Relaxed structures: WMo3Se5Te3

One point defect at a time was put into WMo3Se5Te3: Mo vacancy (site 2 of 3); Se interstitial. The perfect cell has 24 atoms. Its lattice was held, and the atoms relaxed.

A neutral Mo vacancy (site 2 of 3) in WMo3Se5Te3 (Pm), 24-atom cell, relaxed in r2SCAN+rVV10:
23
Lattice="-5.8682 -3.3921 -0.0018 5.8682 -3.3921 0.0018 0.0043 -3.3921 13.5431" pbc="T T T"
Se -1.033 -5.084 1.744
Se -1.033 -1.7 1.744
Se -3.96 -3.392 1.795
Se 1.924 -3.392 1.804
W 0.893 -5.089 3.391
Mo -1.975 -3.392 3.403
Mo 3.906 -3.392 3.405
W 0.893 -1.696 3.391
Se -1.021 -5.086 5.038
Se 4.847 -5.091 5.04
Te 1.912 -3.392 5.249
Te 1.902 -6.784 5.266
Se -1.778 -6.784 8.29
Se -1.791 -3.392 8.385
Se -4.706 -5.198 8.596
Se 1.162 -4.978 8.598
Mo 2.07 -6.784 9.929
Mo -0.933 -8.363 9.956
Mo -0.933 -5.205 9.956
Te -2.289 -6.784 11.75
Te 4.054 -6.784 11.8
Te 0.924 -8.243 11.973
Te 0.924 -5.326 11.973

A neutral Mo vacancy (site 2 of 3) in WMo3Se5Te3 (Pm), 24-atom cell, relaxed in rVV10:
23
Lattice="-5.964 -3.446 -0.0011 5.964 -3.446 0.0011 0.0028 -3.446 13.5808" pbc="T T T"
Se -1.055 -5.166 1.721
Se -1.055 -1.726 1.721
Se -4.027 -3.446 1.772
Se 1.955 -3.446 1.782
W 0.904 -5.169 3.395
Mo -2.009 -3.446 3.409
Mo 3.968 -3.446 3.412
W 0.904 -1.723 3.395
Se -1.041 -5.166 5.074
Se 4.923 -5.172 5.075
Te 1.929 -6.892 5.302
Te 1.94 -3.446 5.285
Se -1.823 -6.892 8.289
Se -1.823 -3.446 8.384
Se -4.786 -5.284 8.603
Se 1.178 -5.054 8.605
Mo -0.947 -8.494 9.98
Mo 2.102 -6.892 9.959
Mo -0.947 -5.29 9.98
Te -2.298 -6.892 11.836
Te 4.121 -6.892 11.854
Te 0.946 -8.392 12.032
Te 0.946 -5.392 12.032

A neutral Se interstitial in WMo3Se5Te3 (Pm), 24-atom cell, relaxed in r2SCAN+rVV10:
25
Lattice="-5.8682 -3.3921 -0.0018 5.8682 -3.3921 0.0018 0.0043 -3.3921 13.5431" pbc="T T T"
Se -1.017 -5.164 1.918
Se 1.921 -3.492 2.015
Se -1.035 -1.795 1.96
Se -3.915 -3.431 2.189
W 0.863 -5.123 3.622
Mo -1.898 -3.481 3.632
Mo 3.922 -3.471 3.592
W 0.877 -1.811 3.618
Se -1.021 -5.181 5.262
Se 4.853 -5.153 5.254
Te 1.927 -6.857 5.413
Te 1.945 -3.461 5.431
Se -1.923 -6.779 8.108
Se -4.918 -5.065 8.122
Se 0.972 -5.067 8.087
Se -1.92 -3.331 8.101
Mo 2.001 -6.797 9.667
Mo -3.877 -6.721 9.675
Mo -1.027 -5.051 9.67
Mo -0.971 -8.445 9.773
Se 0.967 -5.092 11.067
Te 1.018 -8.444 11.606
Te 3.911 -6.767 11.624
Te -1.956 -6.724 11.611
Te 1.337 -4.499 13.441

A neutral Se interstitial in WMo3Se5Te3 (Pm), 24-atom cell, relaxed in rVV10:
25
Lattice="-5.964 -3.446 -0.0011 5.964 -3.446 0.0011 0.0028 -3.446 13.5808" pbc="T T T"
Se -1.03 -5.232 1.88
Se -1.051 -1.811 1.927
Se 1.962 -3.538 1.985
Se -3.958 -3.449 2.179
W 0.872 -5.184 3.622
Mo -1.911 -3.525 3.636
Mo 3.994 -3.514 3.587
W 0.895 -1.824 3.611
Se -1.035 -5.254 5.293
Se 4.942 -5.22 5.279
Te 1.966 -6.951 5.432
Te 1.983 -3.499 5.451
Se -1.958 -6.903 8.121
Se -5.011 -5.157 8.136
Se 0.978 -5.159 8.103
Se -1.952 -3.388 8.113
Mo 2.038 -6.933 9.701
Mo -3.939 -6.828 9.71
Mo -1.071 -5.141 9.705
Mo -0.993 -8.59 9.824
Se 0.971 -5.193 11.085
Te 1.029 -8.592 11.685
Te 3.967 -6.887 11.705
Te -1.996 -6.843 11.691
Te 1.341 -4.608 13.483
